Relaxed structures from a DFT study of interstitial Mg in Y2O3 (Ia-3)

They can include metastable forms and reference structures, such as a clean host or a free molecule. Learned potentials proposed many of the starting structures, and made any amorphous part.

A periodic cell (MgO48Y32, charge +2), relaxed in r2SCAN:
81
Lattice="0 0 -10.6087 0 10.6087 0 10.6087 0 0" pbc="T T T"
O 3.827 1.386 -9.577
O 6.794 3.912 -9.576
O 1.482 6.691 -9.564
O 9.095 9.219 -9.516
O 1.012 3.838 -9.235
O 6.324 6.787 -9.23
O 4.272 9.127 -9.232
O 6.67 1.082 -9.15
O 9.747 1.305 -9.133
O 3.905 4.259 -9.125
O 9.197 6.29 -9.14
O 1.342 9.599 -9.068
Y 5.286 2.691 -8.312
Y 10.569 7.784 -8.326
Mg 0.162 0.003 -7.957
Y 3.135 0 -7.958
Y 8.084 0 -7.957
Y 2.32 5.305 -7.957
Y 7.565 5.305 -7.958
Y 10.568 2.828 -7.589
Y 5.286 7.919 -7.602
O 1.343 1.011 -6.844
O 9.197 4.321 -6.774
O 3.905 6.35 -6.79
O 9.744 9.305 -6.783
O 6.67 9.528 -6.765
O 4.272 1.483 -6.683
O 6.324 3.822 -6.685
O 1.012 6.772 -6.68
O 9.096 1.391 -6.402
O 1.481 3.918 -6.351
O 6.794 6.697 -6.339
O 3.827 9.224 -6.338
Y 2.673 2.322 -5.306
Y 7.922 3.004 -5.304
Y 5.289 5.316 -5.292
Y 10.602 5.308 -5.264
Y 2.63 7.628 -5.305
Y 7.947 8.297 -5.287
Y 5.288 10.596 -5.266
Y 10.545 0.08 -5.103
O 6.79 1.37 -4.265
O 3.8 3.924 -4.269
O 9.108 6.691 -4.265
O 1.461 9.265 -4.249
O 1.074 1.541 -3.917
O 9.545 3.802 -3.927
O 4.235 6.807 -3.927
O 6.363 9.09 -3.931
O 3.931 1.047 -3.811
O 6.667 4.265 -3.813
O 1.37 6.354 -3.808
O 9.206 9.555 -3.788
Y 5.296 2.671 -2.993
Y 0 7.925 -2.995
Y 2.343 0.001 -2.652
Y 7.57 0 -2.653
Y 2.989 5.304 -2.653
Y 8.277 5.305 -2.653
Y 0.001 2.684 -2.311
Y 5.297 7.938 -2.313
O 9.206 1.054 -1.518
O 1.37 4.256 -1.497
O 6.667 6.344 -1.493
O 3.931 9.561 -1.496
O 6.364 1.519 -1.375
O 4.235 3.802 -1.379
O 9.546 6.806 -1.38
O 1.075 9.067 -1.388
O 1.461 1.344 -1.057
O 9.108 3.918 -1.041
O 3.8 6.685 -1.038
O 6.79 9.239 -1.041
Y 10.543 10.527 -0.203
Y 5.288 0.014 -0.04
Y 7.947 2.313 -0.018
Y 2.629 2.981 -0.002
Y 5.29 5.293 -0.014
Y 10.602 5.302 -0.041
Y 7.922 7.604 -0.004
Y 2.674 8.287 0

A periodic cell (MgO48Y32), relaxed in r2SCAN:
81
Lattice="0 0 -10.6087 0 10.6087 0 10.6087 0 0" pbc="T T T"
Y 2.661 8.273 -10.593
Y 8.05 2.41 -10.483
Y 10.498 5.203 -10.55
O 6.612 3.892 -9.717
O 3.819 1.369 -9.584
O 1.463 6.675 -9.548
O 9.086 9.218 -9.535
O 6.672 1.045 -9.165
O 1.105 3.815 -9.229
O 6.319 6.763 -9.25
O 4.29 9.098 -9.235
O 9.849 1.199 -9.103
O 3.889 4.269 -9.123
O 9.172 6.386 -9.126
O 1.363 9.575 -9.052
Y 5.283 2.682 -8.346
Y 10.57 7.798 -8.317
Y 7.637 5.146 -8.083
Y 8.124 0.035 -7.953
Y 3.171 10.585 -7.951
Mg 0.236 0.01 -7.92
Y 2.31 5.287 -7.948
Y 10.375 2.925 -7.711
Y 5.336 7.886 -7.606
O 1.427 0.904 -6.776
O 3.908 6.352 -6.797
O 9.768 9.331 -6.785
O 6.699 9.541 -6.771
O 4.291 1.476 -6.693
O 6.299 3.818 -6.714
O 1.021 6.79 -6.661
O 9.157 4.445 -6.615
O 9.142 1.416 -6.37
O 1.444 3.921 -6.358
O 6.802 6.705 -6.313
O 3.864 9.207 -6.329
Y 2.643 2.321 -5.349
Y 7.926 3.035 -5.313
Y 5.307 5.319 -5.325
Y 2.638 7.635 -5.303
Y 7.963 8.291 -5.297
Y 5.307 10.605 -5.271
Y 0.014 5.295 -5.24
Y 10.559 0.101 -5.098
O 6.8 1.38 -4.277
O 3.784 3.929 -4.293
O 9.126 6.715 -4.243
O 1.476 9.264 -4.235
O 1.084 1.551 -3.902
O 9.554 3.797 -3.913
O 4.241 6.806 -3.938
O 6.371 9.1 -3.934
O 3.929 1.044 -3.824
O 6.66 4.272 -3.827
O 1.382 6.378 -3.788
O 9.217 9.57 -3.772
Y 5.295 2.674 -2.995
Y 10.607 7.921 -2.968
Y 2.966 5.295 -2.659
Y 8.268 5.316 -2.662
Y 2.348 0.006 -2.645
Y 7.572 0.037 -2.629
Y 10.596 2.682 -2.305
Y 5.289 7.947 -2.327
O 9.211 1.056 -1.492
O 1.344 4.247 -1.488
O 6.641 6.356 -1.515
O 3.925 9.56 -1.495
O 6.314 1.501 -1.405
O 4.204 3.812 -1.406
O 9.525 6.8 -1.362
O 1.083 9.062 -1.378
O 1.464 1.334 -1.05
O 9.071 3.918 -1.133
O 3.762 6.701 -1.072
O 6.788 9.238 -1.056
Y 10.531 10.511 -0.188
Y 5.311 0.031 -0.057
Y 2.624 2.977 -0.004
Y 5.239 5.314 -0.026
Y 7.912 7.61 0

A periodic cell (MgO48Y32, atomic moments summing to 1.1 μB), relaxed in r2SCAN:
81
Lattice="0 0 -10.6087 0 10.6087 0 10.6087 0 0" pbc="T T T"
Y 10.605 5.274 -10.573
Y 2.702 8.267 -10.569
Y 5.249 5.432 -10.538
O 3.8 1.404 -9.568
O 6.76 3.963 -9.592
O 1.413 6.682 -9.594
O 8.924 9.196 -9.358
O 9.547 1.512 -9.242
O 1.066 3.812 -9.217
O 6.554 7.006 -9.196
O 4.247 9.231 -9.23
O 6.667 1.108 -9.108
O 3.922 4.221 -9.12
O 1.353 9.596 -9.136
O 9.199 6.493 -8.956
Y 5.269 2.667 -8.306
Y 0.146 7.975 -8.273
Y 2.986 0.033 -7.982
Y 7.653 5.149 -7.979
Y 2.372 5.35 -7.999
Mg 7.899 7.982 -7.997
Y 8.27 0.184 -7.932
Y 5.043 7.851 -7.713
Y 0.061 2.655 -7.614
O 6.709 9.41 -6.973
O 1.385 1.033 -6.794
O 9.258 4.221 -6.802
O 4.268 1.48 -6.689
O 6.377 3.781 -6.67
O 3.924 6.252 -6.654
O 1.093 6.82 -6.668
O 9.409 8.956 -6.72
O 6.94 6.7 -6.504
O 3.769 9.207 -6.364
O 9.166 1.38 -6.317
O 1.512 3.933 -6.335
Y 2.663 2.305 -5.301
Y 7.987 2.971 -5.265
Y 0.019 5.319 -5.3
Y 5.348 5.287 -5.271
Y 0.024 10.576 -5.312
Y 5.302 10.581 -5.34
Y 2.657 7.588 -5.235
Y 7.928 8.274 -5.161
O 6.801 1.343 -4.301
O 3.853 3.91 -4.267
O 9.093 6.672 -4.219
O 1.481 9.219 -4.246
O 1.037 1.471 -3.941
O 9.59 3.817 -3.922
O 4.301 6.773 -3.917
O 6.312 9.12 -3.932
O 9.226 9.6 -3.9
O 3.94 1.008 -3.838
O 6.71 4.222 -3.796
O 1.373 6.334 -3.796
Y 5.314 2.63 -2.992
Y 10.57 7.999 -2.925
Y 3.002 5.288 -2.648
Y 8.311 5.261 -2.627
Y 2.309 10.594 -2.633
Y 7.651 10.571 -2.605
Y 0.014 2.65 -2.302
Y 5.266 7.977 -2.305
O 9.21 1.117 -1.512
O 1.374 4.261 -1.467
O 6.691 6.386 -1.514
O 3.918 9.585 -1.479
O 6.354 1.494 -1.388
O 4.274 3.836 -1.365
O 9.637 6.661 -1.388
O 1.107 9.092 -1.369
O 3.793 6.699 -1.113
O 1.457 1.354 -1.042
O 9.118 3.916 -1.012
O 6.694 9.253 -1.048
Y 8.05 7.713 -0.254
Y 10.514 10.527 -0.079
Y 5.286 0.027 -0.004
Y 7.934 2.334 -0.027
Y 2.651 2.989 -0.01

A periodic cell (MgO48Y32, charge +1, atomic moments summing to 0.6 μB), relaxed in r2SCAN:
81
Lattice="0 0 -10.6087 0 10.6087 0 10.6087 0 0" pbc="T T T"
Y 5.3 5.295 -10.602
Y 2.649 8.288 -10.581
O 3.841 1.392 -9.58
O 6.814 3.928 -9.566
O 1.442 6.698 -9.55
O 9.101 9.203 -9.523
O 9.177 6.213 -9.261
O 1.019 3.829 -9.247
O 6.318 6.804 -9.214
O 4.277 9.13 -9.227
O 6.684 1.08 -9.148
O 9.765 1.291 -9.129
O 3.907 4.263 -9.119
O 1.368 9.628 -9.09
Y 5.311 2.71 -8.313
Y 10.428 7.714 -8.233
Mg 0.206 0.001 -7.974
Y 3.15 0.009 -7.961
Y 2.31 5.317 -7.961
Y 8.114 10.605 -7.957
Y 7.611 5.408 -7.884
Y 10.575 2.822 -7.592
Y 5.273 7.919 -7.583
O 1.357 1.028 -6.855
O 9.185 4.267 -6.786
O 3.891 6.341 -6.786
O 9.81 9.395 -6.794
O 6.676 9.535 -6.778
O 4.287 1.493 -6.684
O 6.324 3.84 -6.68
O 1.079 6.787 -6.677
O 9.092 1.404 -6.388
O 1.47 3.93 -6.354
O 6.666 6.699 -6.259
O 3.822 9.232 -6.332
Y 8.019 8.228 -5.39
Y 2.667 2.325 -5.314
Y 7.919 3.011 -5.304
Y 5.257 5.301 -5.281
Y 10.537 5.376 -5.33
Y 2.627 7.63 -5.297
Y 5.306 10.58 -5.261
Y 10.537 0.097 -5.107
O 6.794 1.368 -4.264
O 1.464 9.273 -4.252
O 3.778 3.91 -4.246
O 9.083 6.688 -4.204
O 1.083 1.548 -3.917
O 9.543 3.81 -3.938
O 4.219 6.803 -3.91
O 6.363 9.078 -3.943
O 3.933 1.04 -3.812
O 6.653 4.256 -3.799
O 1.355 6.351 -3.815
O 9.206 9.55 -3.808
Y 5.293 2.662 -2.988
Y 10.605 7.925 -3.004
Y 2.346 10.607 -2.654
Y 7.568 10.586 -2.671
Y 2.983 5.307 -2.648
Y 8.273 5.294 -2.647
Y 0.003 2.686 -2.321
Y 5.3 7.939 -2.317
O 9.207 1.045 -1.526
O 1.384 4.238 -1.513
O 6.662 6.338 -1.486
O 3.93 9.561 -1.489
O 6.367 1.516 -1.373
O 4.248 3.803 -1.37
O 9.55 6.809 -1.394
O 1.075 9.061 -1.396
O 1.467 1.341 -1.056
O 9.118 3.903 -1.051
O 3.794 6.686 -1.021
O 6.794 9.236 -1.042
Y 10.547 10.515 -0.202
Y 0.011 5.308 -0.064
Y 5.296 0.007 -0.039
Y 7.951 2.319 -0.012
Y 2.636 2.979 -0.003
Y 7.926 7.589 -0.009

A periodic cell (MgO48Y32, charge +2), relaxed in r2SCAN:
81
Lattice="0 0 -10.6087 0 10.6087 0 10.6087 0 0" pbc="T T T"
Y 0 0.007 -10.605
O 3.861 1.363 -9.627
O 6.817 3.912 -9.598
O 9.115 9.229 -9.572
O 1.673 6.717 -9.426
O 1.079 3.786 -9.253
O 6.417 6.795 -9.271
O 6.698 1.008 -9.151
O 9.577 1.492 -9.235
O 9.266 6.304 -9.164
O 4.13 8.95 -9.221
O 3.965 4.212 -9.134
O 1.429 9.417 -8.976
Y 5.363 2.639 -8.334
Y 10.461 7.933 -8.295
Y 8.314 0.027 -7.959
Y 2.987 0.174 -7.993
Y 2.359 5.128 -7.96
Y 7.644 5.27 -7.996
Mg 2.675 7.958 -7.978
Y 5.501 7.972 -7.66
Y 10.591 2.663 -7.619
O 3.918 6.496 -6.979
O 1.38 1.091 -6.819
O 9.259 4.293 -6.801
O 6.691 9.605 -6.789
O 4.267 1.515 -6.699
O 6.379 3.807 -6.718
O 1.215 6.955 -6.73
O 9.54 9.109 -6.687
O 3.67 9.197 -6.522
O 9.138 1.386 -6.355
O 6.843 6.678 -6.383
O 1.487 3.938 -6.326
Y 5.305 0.022 -5.314
Y 2.655 2.317 -5.293
Y 7.981 3.004 -5.319
Y 0.014 5.325 -5.302
Y 5.347 5.293 -5.349
Y 7.967 8.312 -5.287
Y 0.018 10.607 -5.323
Y 2.69 7.641 -5.151
O 6.793 1.375 -4.298
O 3.848 3.931 -4.314
O 9.136 6.696 -4.271
O 1.517 9.247 -4.233
O 4.323 6.767 -3.959
O 6.336 9.13 -3.954
O 1.052 1.489 -3.937
O 9.603 3.835 -3.947
O 6.702 4.277 -3.857
O 3.934 1.052 -3.83
O 1.397 6.361 -3.806
O 9.241 9.575 -3.832
Y 5.331 2.654 -3.026
Y 10.6 7.974 -3.007
Y 2.317 0.037 -2.661
Y 7.624 0.003 -2.674
Y 3.03 5.264 -2.684
Y 8.331 5.297 -2.671
Y 0.016 2.645 -2.32
Y 5.356 7.938 -2.34
O 9.253 1.024 -1.488
O 1.413 4.247 -1.514
O 6.714 6.334 -1.513
O 3.953 9.551 -1.536
O 6.351 1.465 -1.397
O 4.293 3.81 -1.409
O 9.62 6.78 -1.392
O 1.025 9.143 -1.385
O 3.829 6.662 -1.111
O 6.821 9.213 -1.073
O 1.5 1.369 -1.03
O 9.162 3.924 -1.046
Y 2.655 8.268 -0.193
Y 7.99 7.597 -0.058
Y 7.975 2.294 -0.025
Y 2.691 2.983 -0.05
Y 0.04 5.277 -0.031
Y 5.326 5.302 -0.023
Y 5.334 10.583 -0.042

A periodic cell (MgO48Y32, charge +1, atomic moments summing to 0.6 μB), relaxed in r2SCAN:
81
Lattice="0 0 -10.6087 0 10.6087 0 10.6087 0 0" pbc="T T T"
Y 10.546 5.299 -10.603
Y 7.891 7.629 -10.536
Y 5.609 10.432 -10.43
O 3.775 1.347 -9.574
O 6.8 3.924 -9.585
O 9.224 9.189 -9.608
O 1.461 6.654 -9.546
O 9.562 1.446 -9.289
O 1.495 9.761 -9.33
O 1.02 3.816 -9.235
O 6.298 6.684 -9.24
O 4.125 9.101 -9.244
O 6.709 1.154 -9.054
O 3.914 4.268 -9.146
O 9.225 6.367 -9.082
Y 5.295 2.675 -8.3
Y 0.007 7.955 -8.32
Y 7.603 5.288 -7.955
Y 8.253 10.525 -8.014
Y 2.306 5.284 -7.93
Y 3.011 10.582 -7.793
Y 5.388 8.001 -7.682
Y 10.584 2.61 -7.644
O 1.364 1.014 -6.779
O 9.229 4.231 -6.817
O 3.941 6.338 -6.824
O 4.249 1.493 -6.687
O 6.339 3.807 -6.691
O 1.046 6.79 -6.709
O 9.571 9.09 -6.713
O 6.7 9.587 -6.714
O 9.089 1.353 -6.378
O 1.479 3.9 -6.359
O 6.809 6.686 -6.366
O 3.849 9.207 -6.315
Y 5.34 0.004 -5.296
Y 2.65 2.323 -5.309
Y 7.955 2.984 -5.321
Y 5.321 5.31 -5.322
Y 10.593 5.292 -5.334
Y 2.673 7.566 -5.335
Y 7.953 8.287 -5.305
Y 10.549 10.601 -5.331
O 6.796 1.384 -4.263
O 3.828 3.908 -4.281
O 9.119 6.665 -4.271
O 1.473 9.195 -4.344
O 1.045 1.472 -3.924
O 9.576 3.802 -3.934
O 4.271 6.795 -3.93
O 6.332 9.109 -3.927
O 3.927 1.026 -3.829
O 6.685 4.249 -3.809
O 1.383 6.321 -3.839
O 9.236 9.546 -3.815
Y 5.318 2.622 -2.977
Y 10.604 7.918 -3.012
Y 2.3 10.551 -2.834
Y 7.616 0.01 -2.694
Y 3.008 5.278 -2.709
Y 8.293 5.316 -2.661
Y 0.005 2.677 -2.337
Y 5.312 7.96 -2.322
O 9.246 1.08 -1.568
O 1.375 4.272 -1.492
O 6.671 6.368 -1.516
O 4.254 3.801 -1.405
O 9.563 6.81 -1.365
O 1.116 9.087 -1.422
O 6.377 1.443 -1.343
O 3.865 9.703 -1.327
O 6.853 9.196 -1.155
O 9.113 3.932 -1.061
O 3.833 6.646 -1.101
O 1.604 1.315 -1.02
Y 10.462 10.56 -0.108
Mg 2.747 0.136 -0.006
Y 7.954 2.335 -0.012
Y 2.646 3.119 -0.003
Y 5.34 5.264 -0.039
Y 2.644 8.075 -0.032

A periodic cell (MgO48Y32, charge +1, atomic moments summing to 0.6 μB), relaxed in r2SCAN:
81
Lattice="0 0 -10.6087 0 10.6087 0 10.6087 0 0" pbc="T T T"
Y 2.65 2.994 -10.588
Y 2.693 8.285 -10.439
O 3.833 1.401 -9.592
O 6.792 3.958 -9.592
O 1.526 6.671 -9.52
O 9.113 9.227 -9.491
O 6.337 6.823 -9.262
O 9.589 1.483 -9.247
O 1.069 3.818 -9.216
O 4.308 9.175 -9.239
O 6.688 1.05 -9.14
O 3.934 4.281 -9.125
O 9.251 6.357 -9.134
O 1.388 9.557 -9.111
Y 5.331 2.676 -8.316
Y 10.599 7.958 -8.294
Y 8.333 0.036 -7.959
Y 3.017 0.059 -7.98
Y 7.628 5.342 -7.985
Y 2.319 5.284 -7.942
Y 0.01 2.676 -7.617
Y 5.362 8.005 -7.639
O 1.423 1.092 -6.817
O 9.255 4.318 -6.779
O 3.949 6.391 -6.827
O 6.712 9.606 -6.799
O 4.302 1.514 -6.696
O 6.351 3.867 -6.692
O 1.025 6.792 -6.672
O 9.636 9.154 -6.69
O 6.819 6.726 -6.373
O 3.825 9.276 -6.391
O 9.174 1.411 -6.342
O 1.497 3.964 -6.303
Y 2.645 7.67 -5.475
Y 7.999 8.348 -5.356
Y 0.059 0.04 -5.333
Y 5.345 0.024 -5.295
Y 2.699 2.344 -5.342
Y 7.982 3.025 -5.317
Y 0.003 5.349 -5.257
Y 5.341 5.36 -5.329
O 6.838 1.398 -4.276
O 3.875 3.959 -4.316
O 9.096 6.724 -4.237
O 1.668 9.228 -4.112
O 1.092 1.543 -3.94
O 9.585 3.837 -3.92
O 4.114 6.974 -3.902
O 6.414 9.114 -3.941
O 9.252 9.677 -3.948
O 3.974 1.114 -3.811
O 6.702 4.312 -3.841
O 1.426 6.52 -3.636
Y 5.39 2.669 -3.014
Y 10.37 8.075 -2.899
Y 2.989 5.145 -2.683
Mg 2.626 7.96 -2.659
Y 2.366 0.189 -2.641
Y 8.325 5.284 -2.634
Y 7.69 10.583 -2.612
Y 10.596 2.66 -2.302
Y 5.474 7.952 -2.338
O 3.901 9.431 -1.672
O 9.241 1.107 -1.497
O 1.395 4.22 -1.498
O 6.697 6.325 -1.491
O 6.373 1.501 -1.392
O 4.276 3.8 -1.385
O 9.584 6.702 -1.372
O 1.264 8.944 -1.423
O 3.666 6.727 -1.207
O 1.476 1.364 -1.015
O 9.141 3.924 -1.027
O 6.729 9.241 -1.013
Y 10.55 10.52 -0.071
Y 5.319 0.034 -0.036
Y 7.979 2.32 0
Y 0.023 5.301 0.001
Y 5.31 5.321 -0.003
Y 8.028 7.667 -0.045

A periodic cell (MgO48Y32, atomic moments summing to 1.2 μB), relaxed in r2SCAN:
81
Lattice="0 0 -10.6087 0 10.6087 0 10.6087 0 0" pbc="T T T"
Y 5.232 5.265 -10.582
Y 2.6 2.952 -10.509
Y 0.297 0.149 -10.416
O 3.944 1.4 -9.591
O 1.482 6.664 -9.579
O 9.103 9.213 -9.609
O 6.77 3.92 -9.54
O 6.81 0.772 -9.415
O 4.25 9.141 -9.293
O 9.432 1.489 -9.223
O 0.994 3.9 -9.231
O 6.313 6.765 -9.237
O 3.92 4.226 -9.068
O 9.211 6.317 -9.142
O 1.403 9.431 -9.044
Y 10.569 7.935 -8.29
Y 5.4 2.566 -8.244
Y 2.946 0.074 -8.01
Y 2.299 5.3 -7.949
Y 7.586 5.316 -7.924
Y 8.219 0.143 -7.726
Y 0.087 2.58 -7.663
Y 5.267 7.977 -7.644
O 9.222 4.253 -6.835
O 3.901 6.378 -6.804
O 6.661 9.502 -6.791
O 1.403 0.994 -6.702
O 4.192 1.531 -6.705
O 6.271 3.924 -6.703
O 1.012 6.787 -6.682
O 9.53 9.132 -6.687
O 1.489 3.905 -6.358
O 3.787 9.254 -6.378
O 6.773 6.698 -6.347
O 9.26 1.401 -6.247
Y 5.304 0.058 -5.403
Y 7.9 2.974 -5.426
Y 2.636 2.306 -5.287
Y 5.27 5.327 -5.312
Y 10.597 5.265 -5.318
Y 2.64 7.618 -5.32
Y 7.949 8.271 -5.315
Y 0.046 10.57 -5.294
O 6.779 1.406 -4.286
O 3.793 3.939 -4.256
O 9.12 6.673 -4.276
O 1.497 9.193 -4.239
O 1.033 1.466 -3.906
O 9.555 3.77 -3.94
O 6.671 4.268 -3.85
O 4.24 6.811 -3.916
O 6.344 9.127 -3.935
O 3.938 1.047 -3.822
O 1.363 6.333 -3.806
O 9.232 9.554 -3.817
Y 5.291 2.675 -3.011
Y 0.004 7.96 -2.967
Y 7.594 0.029 -2.83
Y 8.303 5.281 -2.722
Y 2.321 10.578 -2.692
Y 2.973 5.276 -2.649
Y 10.607 2.619 -2.323
Y 5.313 7.915 -2.338
O 3.935 9.496 -1.568
O 1.359 4.213 -1.504
O 6.673 6.303 -1.496
O 6.402 1.506 -1.432
O 4.245 3.776 -1.358
O 9.554 6.767 -1.405
O 9.163 0.87 -1.313
O 1.073 9.138 -1.334
O 1.55 1.387 -1.14
O 9.13 3.925 -1.096
O 3.807 6.648 -1.048
O 6.899 9.252 -1.04
Y 5.155 0.032 -0.119
Y 7.938 2.489 -0.024
Y 0.026 5.313 -0.028
Y 7.949 7.453 -0.003
Y 2.648 8.246 -0.003
Mg 8.056 10.403 -0.011

A periodic cell (MgO48Y32), relaxed in r2SCAN:
81
Lattice="0 0 -10.6087 0 10.6087 0 10.6087 0 0" pbc="T T T"
Y 7.96 2.463 -10.577
Y 2.674 3.016 -10.58
Y 5.247 5.279 -10.585
Y 0.209 0.028 -10.514
O 9.143 9.159 -9.722
O 3.814 1.378 -9.56
O 6.749 3.917 -9.571
O 1.478 6.659 -9.574
O 6.814 0.735 -9.422
O 4.256 9.126 -9.283
O 9.546 1.445 -9.198
O 1.028 3.791 -9.236
O 6.327 6.768 -9.247
O 3.902 4.274 -9.11
O 9.218 6.298 -9.14
O 1.404 9.502 -9.064
Y 10.564 7.944 -8.297
Y 5.422 2.549 -8.206
Y 2.307 5.296 -7.942
Y 7.564 5.307 -7.934
Y 2.999 10.603 -7.934
Y 8.199 0.216 -7.691
Y 10.598 2.664 -7.582
Y 5.298 7.967 -7.639
O 1.389 1.037 -6.819
O 9.196 4.294 -6.796
O 3.895 6.389 -6.806
O 6.683 9.488 -6.802
O 4.169 1.522 -6.698
O 6.192 3.98 -6.724
O 1.01 6.804 -6.687
O 9.554 9.143 -6.699
O 3.817 9.247 -6.367
O 1.476 3.93 -6.343
O 6.787 6.703 -6.347
O 9.294 1.431 -6.173
Y 7.829 2.955 -5.471
Y 5.361 0.093 -5.412
Y 2.64 2.323 -5.299
Y 10.586 5.282 -5.296
Y 5.274 5.353 -5.303
Y 2.642 7.625 -5.32
Y 7.964 8.28 -5.33
Y 0.062 10.576 -5.323
O 3.788 3.95 -4.26
O 9.112 6.681 -4.262
O 6.784 1.419 -4.233
O 1.512 9.207 -4.237
O 1.058 1.462 -3.903
O 9.593 3.783 -3.912
O 6.661 4.274 -3.858
O 4.229 6.83 -3.916
O 6.364 9.128 -3.943
O 3.94 1.067 -3.816
O 1.364 6.349 -3.81
O 9.25 9.571 -3.826
Y 5.304 2.681 -3.007
Y 10.606 7.952 -2.98
Y 7.594 0.022 -2.82
Y 2.974 5.301 -2.668
Y 8.304 5.251 -2.729
Y 2.336 10.591 -2.696
Y 0.003 2.621 -2.324
Y 5.318 7.931 -2.345
O 3.925 9.507 -1.554
O 1.368 4.214 -1.518
O 6.675 6.3 -1.52
O 6.379 1.507 -1.401
O 4.248 3.802 -1.377
O 9.581 6.721 -1.41
O 1.071 9.112 -1.352
O 9.129 0.82 -1.287
O 9.142 3.889 -1.072
O 3.808 6.663 -1.057
O 1.532 1.371 -1.048
O 6.86 9.226 -1.044
Y 5.117 0.06 -0.107
Y 0.032 5.281 -0.012
Y 7.96 7.416 -0.032
Y 2.66 8.24 -0.002
Mg 7.995 10.35 -0.001

A periodic cell (MgO96Y64, charge +2), relaxed in r2SCAN:
161
Lattice="-10.6087 -10.6087 0 -10.6087 0 -10.6087 0 -10.6087 -10.6087" pbc="T T T"
O -12.109 -11.995 -20.116
O -14.877 -14.436 -19.838
O -17.304 -16.966 -19.733
Y -13.62 -15.941 -18.565
Y -13.129 -10.608 -18.565
Mg -10.458 -10.609 -18.565
Y -15.931 -13.29 -18.227
Y -10.636 -7.78 -18.192
O -9.271 -9.606 -17.459
O -17.283 -14.88 -17.405
O -11.467 -11.913 -17.393
O -14.541 -11.696 -17.377
O -16.956 -19.724 -17.295
O -14.872 -17.412 -17.292
O -19.729 -17.295 -16.956
O -14.399 -14.532 -16.957
O -12.109 -9.223 -17.014
Y -13.253 -18.225 -15.917
Y -15.898 -15.91 -15.907
Y -18.559 -13.607 -15.911
Y -13.255 -12.928 -15.899
Y -15.935 -10.624 -15.888
Y -7.924 -8.284 -15.908
Y -10.606 -5.28 -15.883
Y -10.664 -10.526 -15.708
O -14.417 -19.834 -14.866
O -17.4 -17.291 -14.88
O -12.092 -14.529 -14.88
O -9.137 -11.947 -14.861
O -14.412 -9.243 -14.881
O -11.651 -17.408 -14.529
O -16.951 -14.425 -14.531
O -14.845 -12.133 -14.543
O -9.53 -9.063 -14.523
O -11.656 -6.81 -14.541
O -14.527 -16.951 -14.422
O -19.832 -14.875 -14.416
O -9.226 -14.861 -14.418
O -12.004 -11.67 -14.414
O -6.671 -9.553 -14.42
Y -15.901 -18.551 -13.604
Y -10.592 -13.275 -13.591
Y -18.212 -15.913 -13.261
Y -12.913 -15.913 -13.261
Y -3.011 -10.609 -13.275
Y -12.925 -5.304 -13.261
Y -13.62 -10.609 -13.247
Y -8.273 -10.598 -13.239
Y -10.592 -18.551 -12.931
Y -15.901 -13.275 -12.917
Y -5.307 -13.264 -12.919
Y -10.606 -7.938 -12.901
O -12.004 -20.155 -12.107
O -9.226 -16.965 -12.104
O -14.527 -14.875 -12.101
O -17.28 -11.664 -12.102
O -6.671 -11.645 -12.105
O -11.978 -9.572 -12.125
O -9.223 -6.342 -12.106
O -11.651 -14.418 -11.993
O -20.139 -12.154 -11.999
O -9.549 -12.101 -11.987
O -14.864 -9.12 -11.993
O -4.236 -9.084 -11.979
O -6.342 -6.792 -11.991
O -11.656 -3.799 -11.982
O -6.795 -14.535 -11.655
O -14.416 -11.991 -11.655
O -9.107 -9.226 -11.652
O -12.102 -6.683 -11.658
O -12.092 -17.297 -11.641
O -17.4 -14.535 -11.641
O -3.803 -11.974 -11.641
Y -7.97 -18.239 -10.609
Y -15.898 -15.916 -10.615
Y -10.599 -15.889 -10.622
Y -13.253 -13.601 -10.605
Y -18.533 -12.933 -10.614
Y -7.948 -12.916 -10.603
Y -15.893 -10.607 -10.625
Y -10.601 -10.611 -10.607
Y -5.326 -10.593 -10.634
Y -13.255 -8.306 -10.61
Y -2.646 -8.289 -10.623
Y -7.951 -7.61 -10.611
Y -10.606 -5.328 -10.639
Y -13.286 -3.008 -10.612
O -9.103 -14.529 -9.563
O -12.093 -11.988 -9.565
O -17.384 -9.232 -9.579
O -6.793 -9.221 -9.564
O -14.426 -6.694 -9.575
O -3.79 -6.685 -9.565
O -9.121 -3.922 -9.566
O -9.59 -17.384 -9.231
O -14.872 -14.414 -9.231
O -16.956 -12.102 -9.227
O -6.323 -12.09 -9.234
O -11.647 -9.114 -9.238
O -9.557 -6.792 -9.236
O -11.982 -14.872 -9.118
O -9.22 -11.653 -9.116
O -14.531 -9.571 -9.12
O -3.932 -9.521 -9.145
O -0.858 -9.305 -9.128
O -6.674 -6.337 -9.117
O -12.009 -4.317 -9.14
O -9.271 -1.003 -9.063
Y -10.604 -13.258 -8.295
Y -15.9 -7.947 -8.316
Y -5.322 -7.927 -8.295
Y -10.636 -2.829 -8.33
Y -8.286 -15.894 -7.964
Y -18.08 -10.608 -7.957
Y -12.911 -10.608 -7.957
Y -7.606 -10.608 -7.957
Y -3.011 -5.276 -7.957
Y -8.286 -5.323 -7.949
Y -10.604 -7.959 -7.618
Y -5.292 -2.661 -7.597
O -14.532 -11.647 -6.793
O -9.22 -9.564 -6.797
O -11.982 -6.345 -6.796
O -1.4 -6.292 -6.774
O -6.696 -4.251 -6.788
O -9.557 -14.425 -6.677
O -11.647 -12.103 -6.675
O -6.323 -9.127 -6.679
O -4.268 -6.781 -6.684
O -9.59 -3.833 -6.682
O -6.793 -11.996 -6.349
O -12.093 -9.23 -6.349
O -9.103 -6.688 -6.349
O -3.818 -3.915 -6.338
O -6.775 -1.376 -6.335
Y -13.255 -12.911 -5.304
Y -15.893 -10.61 -5.288
Y -10.601 -10.606 -5.306
Y -7.948 -8.301 -5.309
Y -2.678 -7.601 -5.301
Y -10.599 -5.329 -5.291
Y -5.315 -5.294 -5.297
Y -7.97 -2.978 -5.305
O -9.107 -11.991 -4.261
O -6.795 -6.682 -4.258
O -1.493 -3.925 -4.255
O -9.549 -9.116 -3.926
O -6.36 -3.796 -3.929
O -4.256 -1.489 -3.92
O -11.977 -11.645 -3.788
O -6.671 -9.572 -3.808
O -3.93 -6.348 -3.81
Y -10.606 -13.279 -3.013
Y -5.307 -7.953 -2.994
Y -8.273 -10.619 -2.674
Y -7.61 -5.304 -2.652
O -3.93 -4.26 -1.494
O -6.36 -6.812 -1.376
O -9.137 -9.27 -1.053
Y -10.664 -10.692 -0.205
Y -5.315 -5.314 -0.008
